Relaxed structures: CoPSe3

Hydrostatic pressure was applied to CoPSe3. The atoms and the lattice relaxed at each pressure.

CoPSe3 (R-3), at 2 GPa, relaxed in r2SCAN+rVV10 (VASP):
{"group": "R-3", "cell": {"a": 6.137, "c": 17.534}, "sites": [["Co", "6c", 0, 0, 0.1652], ["P", "6c", 0, 0, 0.4363], ["Se", "18f", 0.0043, 0.3784, 0.4201]]}

CoPSe3 (R-3), at 2 GPa, relaxed in rev-vdW-DF2 (VASP):
{"group": "R-3", "cell": {"a": 6.224, "c": 16.823}, "sites": [["Co", "6c", 0, 0, 0.1644], ["P", "6c", 0, 0, 0.4335], ["Se", "18f", 0.0057, 0.618, 0.4179]]}

CoPSe3 (R-3), at 4 GPa, relaxed in r2SCAN+rVV10 (VASP):
{"group": "R-3", "cell": {"a": 6.113, "c": 17.043}, "sites": [["Co", "6c", 0, 0, 0.1648], ["P", "6c", 0, 0, 0.4348], ["Se", "18f", 0.0055, 0.626, 0.4183]]}

CoPSe3 (R-3), at 4 GPa, relaxed in rev-vdW-DF2 (VASP):
{"group": "R-3", "cell": {"a": 6.211, "c": 16.269}, "sites": [["Co", "6c", 0, 0, 0.164], ["P", "6c", 0, 0, 0.4316], ["Se", "18f", 0.0063, 0.3878, 0.4158]]}

CoPSe3 (R-3), at 8 GPa, relaxed in r2SCAN+rVV10 (VASP):
{"group": "R-3", "cell": {"a": 6.072, "c": 16.346}, "sites": [["Co", "6c", 0, 0, 0.1639], ["P", "6c", 0, 0, 0.4327], ["Se", "18f", 0.0072, 0.6263, 0.4156]]}

CoPSe3 (R-3), at 8 GPa, relaxed in rev-vdW-DF2 (VASP):
{"group": "R-3", "cell": {"a": 6.17, "c": 15.643}, "sites": [["Co", "6c", 0, 0, 0.1636], ["P", "6c", 0, 0, 0.4296], ["Se", "18f", 0.0067, 0.3874, 0.4134]]}
